Relaxed structures: Li3NpS4

The Li and Np atoms of Li3NpS4 were arranged in different patterns on the sites that they share. All patterns used one cell of 16 atoms with 8 of these sites, and the atoms and the lattice relaxed.

Li3NpS4 (Pmmm), spin-polarized, relaxed in PBEsol:
{"group": "Pmmm", "cell": {"a": 3.871, "b": 5.098, "c": 7.422}, "sites": [["Li", "1e", 0, 0.5, 0], ["Li", "2s", 0.5, 0, 0.1986], ["Np", "1g", 0, 0.5, 0.5], ["S", "1a", 0, 0, 0], ["S", "1c", 0, 0, 0.5], ["S", "2t", 0.5, 0.5, 0.2676]]}
